Crystal record: CdBe3SeTe3 (Pmm2)

CdBe3SeTe3 was built from CdZn3SeTe3 (Pmm2; itself made from ZnTe by substitution) by replacing Zn by Be.

VASP relaxed the cell in PBEsol, with PBE PAW potentials (Be, Se, Cd, Te), a 450 eV cutoff, Gaussian smearing of 0.02 eV. That geometry also served for the hybrid HSE06 (VASP). A copy was also relaxed with the machine-learned potential MACE-MPA-0.

Computing times, on virtual CPUs of a shared server
Method | k-points | One run
PBEsol (VASP) | 6×3×4 | 63 s on 1 CPU
r2SCAN (VASP) | 6×3×4 | 5.5 min on 1 CPU
HSE06 (VASP) | 3×2×2 | 2.4 min on 1 CPU
MACE-MPA-0 | n/a | under 1 s on 1 CPU
One run is the wall time to compute the 8-atom cell from scratch, at fixed geometry with those k-points, plus any analysis of its bands, orbitals and charges, which differs between methods.

The HSE06 k-mesh misses a band edge, which was reached by a step of 0.54 eV along the PBEsol bands. Spin-orbit coupling is left out of the properties listed below, though the crystal holds Te.

data_CdBe3SeTe3
_symmetry_space_group_name_H-M 'Pmm2'
_symmetry_Int_Tables_number 25
_cell_length_a 4.03
_cell_length_b 8.052
_cell_length_c 5.773
_cell_angle_alpha 90
_cell_angle_beta 90
_cell_angle_gamma 90
loop_
_atom_site_label
_atom_site_fract_x
_atom_site_fract_y
_atom_site_fract_z
Be1 0 0 0.4892
Be2 0.5 0.2513 0.9911
Se1 0.5 0.5 0.8138
Cd1 0 0.5 0.5252
Te1 0.5 0 0.7328
Te2 0 0.233 0.2283

Cd has 2 Se at 2.61 and 2 Te at 2.75 Å.

Property | Method and value
Band gap (eV) | PBEsol gives 2.00, HSE06 gives 2.83
Formation energy (eV/atom) | PBEsol gives −0.400, MACE-MPA-0 gives −0.448
Volume per atom (Å³) | PBEsol gives 23.42, MACE-MPA-0 gives 24.47
Bulk modulus (GPa) | PBEsol gives 58, MACE-MPA-0 gives 62
Harmonic-mean hole mass (m_e) | PBEsol gives 0.29
Shear modulus (GPa) | PBEsol gives 32, MACE-MPA-0 gives 32

In PBEsol the gap is nearly direct; the valence edge is mainly Te p.

At 0 K, PBEsol finds no imaginary vibration at the zone centre.